Relaxed structures: MgHfZrZn

In MgHfZrZn, one Hf atom in 8 was replaced by Ta or W. All runs used one cell of 32 atoms, in which the atoms and the lattice relaxed.

MgHfZrZn (P4mm), relaxed in r2SCAN:
{"group": "P4mm", "cell": {"a": 3.135, "c": 8.214}, "sites": [["Hf", "1b", 0.5, 0.5, 0.7159], ["Mg", "1a", 0, 0, 0.0031], ["Zn", "1b", 0.5, 0.5, 0.2112], ["Zr", "1a", 0, 0, 0.4466]]}

MgHfZrZn (P4mm), relaxed in HSE06:
{"group": "P4mm", "cell": {"a": 3.201, "c": 8.044}, "sites": [["Hf", "1b", 0.5, 0.5, 0.7113], ["Mg", "1a", 0, 0, 0.005], ["Zn", "1b", 0.5, 0.5, 0.2124], ["Zr", "1a", 0, 0, 0.4482]]}

Ta substituting for Hf in MgHfZrZn (P4mm), 1 in 8, relaxed in r2SCAN:
{"group": "I4mm", "cell": {"a": 8.769, "c": 16.601}, "sites": [["Hf", "2a", 0, 0, 0.6423], ["Hf", "4b", 0, 0.5, 0.1421], ["Hf", "8c", 0.2443, 0.2443, 0.1404], ["Mg", "8d", 0, 0.2467, 0.9995], ["Mg", "8d", 0, 0.2509, 0.4999], ["Ta", "2a", 0, 0, 0.1405], ["Zn", "2a", 0, 0, 0.3964], ["Zn", "2a", 0, 0, 0.892], ["Zn", "4b", 0, 0.5, 0.3943], ["Zn", "8c", 0.2498, 0.2498, 0.3946], ["Zr", "8d", 0, 0.2484, 0.2767], ["Zr", "8d", 0, 0.251, 0.7761]]}

Ta substituting for Hf in MgHfZrZn (P4mm), 1 in 8, relaxed in PBEsol:
{"group": "I4mm", "cell": {"a": 8.638, "c": 16.671}, "sites": [["Hf", "2a", 0, 0, 0.6425], ["Hf", "4b", 0, 0.5, 0.1423], ["Hf", "8c", 0.2448, 0.2448, 0.1408], ["Mg", "8d", 0, 0.2469, 0.0006], ["Mg", "8d", 0, 0.251, 0.501], ["Ta", "2a", 0, 0, 0.1423], ["Zn", "2a", 0, 0, 0.3954], ["Zn", "2a", 0, 0, 0.8909], ["Zn", "4b", 0, 0.5, 0.3931], ["Zn", "8c", 0.25, 0.25, 0.3935], ["Zr", "8d", 0, 0.2477, 0.2763], ["Zr", "8d", 0, 0.2509, 0.7755]]}

Ta substituting for Hf in MgHfZrZn (P4mm), 1 in 8, relaxed in HSE06:
{"group": "I4mm", "cell": {"a": 8.858, "c": 16.54}, "sites": [["Hf", "2a", 0, 0, 0.6439], ["Hf", "4b", 0, 0.5, 0.1436], ["Hf", "8c", 0.2426, 0.2426, 0.1418], ["Mg", "8d", 0, 0.2459, 0.0002], ["Mg", "8d", 0, 0.2507, 0.5007], ["Ta", "2a", 0, 0, 0.1378], ["Zn", "2a", 0, 0, 0.3956], ["Zn", "2a", 0, 0, 0.8913], ["Zn", "4b", 0, 0.5, 0.3941], ["Zn", "8c", 0.2499, 0.2499, 0.3939], ["Zr", "8d", 0, 0.2501, 0.2754], ["Zr", "8d", 0, 0.2516, 0.775]]}

W substituting for Hf in MgHfZrZn (P4mm), 1 in 8, relaxed in r2SCAN:
{"group": "I4mm", "cell": {"a": 8.728, "c": 16.651}, "sites": [["Hf", "2a", 0, 0, 0.6432], ["Hf", "4b", 0, 0.5, 0.1432], ["Hf", "8c", 0.236, 0.236, 0.1399], ["Mg", "8d", 0, 0.2452, 0.9993], ["Mg", "8d", 0, 0.2514, 0.5014], ["W", "2a", 0, 0, 0.1358], ["Zn", "2a", 0, 0, 0.3977], ["Zn", "2a", 0, 0, 0.8902], ["Zn", "4b", 0, 0.5, 0.3943], ["Zn", "8c", 0.2496, 0.2496, 0.3946], ["Zr", "8d", 0, 0.2485, 0.2773], ["Zr", "8d", 0, 0.2515, 0.7751]]}

W substituting for Hf in MgHfZrZn (P4mm), 1 in 8, relaxed in PBEsol:
{"group": "I4mm", "cell": {"a": 8.599, "c": 16.715}, "sites": [["Hf", "2a", 0, 0, 0.6431], ["Hf", "4b", 0, 0.5, 0.1429], ["Hf", "8c", 0.238, 0.238, 0.1403], ["Mg", "8d", 0, 0.2452, 0.0006], ["Mg", "8d", 0, 0.2515, 0.5022], ["W", "2a", 0, 0, 0.1399], ["Zn", "2a", 0, 0, 0.3967], ["Zn", "2a", 0, 0, 0.8888], ["Zn", "4b", 0, 0.5, 0.393], ["Zn", "8c", 0.25, 0.25, 0.8936], ["Zr", "8d", 0, 0.2471, 0.277], ["Zr", "8d", 0, 0.2517, 0.7744]]}
